Relaxed structures: Ge3SiO8

One point defect at a time was put into Ge3SiO8: Si-on-Ge antisite (site 2 of 2); H interstitial. The perfect cell has 36 atoms. Its lattice was held, and the atoms relaxed.

A neutral Si-on-Ge antisite (site 2 of 2) in Ge3SiO8 (C2/m), 36-atom cell, relaxed in r2SCAN (VASP):
36
Lattice="-4.341 -2.8283 4.3554 4.3546 -2.8283 4.369 0.0068 5.6567 4.3622" pbc="T T T"
Si 0.003 0 2.181
O 0.851 -1.335 2.988
O 0.814 1.339 3.029
O -1.338 -0.075 3.484
Si -2.167 -1.414 4.359
Ge 2.181 -1.414 4.366
Ge -2.171 1.384 4.35
Ge 2.182 1.423 4.377
O -3.019 -0.079 5.149
O -2.996 -2.753 5.234
O 1.3 -2.831 5.171
O 1.311 2.843 5.191
O 1.317 0.001 5.272
O 3.51 -1.493 5.743
O -0.858 -1.349 5.682
O -0.833 1.353 5.719
O -0.8 4.318 5.696
Ge 0.01 -2.828 6.543
Ge -4.326 -0.011 6.527
Si -0.013 -0.004 6.528
Ge -0.001 2.84 6.553
O 0.879 -4.308 7.404
O 0.824 -1.349 7.362
O 0.819 1.352 7.372
O -3.494 1.475 7.361
O -1.31 0.01 7.818
O 3.051 2.827 7.822
O -1.28 -2.825 7.916
O 3.057 -0.014 7.903
O -1.308 2.907 7.931
Ge -2.156 1.444 8.729
Ge 2.187 1.405 8.717
O 1.337 -0.01 9.631
O -0.792 -1.352 10.077
O -0.797 1.349 10.087
Si 0.041 0.004 10.92

A neutral Si-on-Ge antisite (site 2 of 2) in Ge3SiO8 (C2/m), 36-atom cell, relaxed in PBEsol (VASP):
36
Lattice="-4.3502 -2.838 4.3658 4.3658 -2.838 4.3813 0.0078 5.6759 4.3735" pbc="T T T"
Si 0.004 0 2.187
O 0.854 -1.34 2.993
O 0.815 1.343 3.037
O -1.342 -0.077 3.493
Si -2.171 -1.419 4.37
Ge 2.187 -1.419 4.377
Ge -2.175 1.388 4.361
Ge 2.188 1.428 4.39
O -3.001 -2.761 5.247
O 1.303 -2.841 5.181
O -3.026 -0.079 5.159
O 1.315 2.853 5.202
O 1.323 0.001 5.285
O -0.859 -1.353 5.698
O -0.834 1.357 5.734
O -0.8 4.333 5.71
O 3.52 -1.498 5.762
Ge -4.334 -0.011 6.544
Si -0.012 -0.005 6.545
Ge 0.012 -2.838 6.56
Ge -0.001 2.849 6.569
O 0.883 -4.323 7.423
O 0.827 -1.354 7.38
O 0.821 1.355 7.389
O -3.501 1.481 7.379
O -1.314 0.01 7.838
O 3.058 2.837 7.843
O -1.28 -2.835 7.94
O 3.066 -0.015 7.926
O -1.309 2.917 7.953
Ge 2.193 1.41 8.739
Ge -2.16 1.45 8.751
O 1.345 -0.01 9.656
O -0.79 -1.355 10.105
O -0.796 1.354 10.115
Si 0.043 0.005 10.949
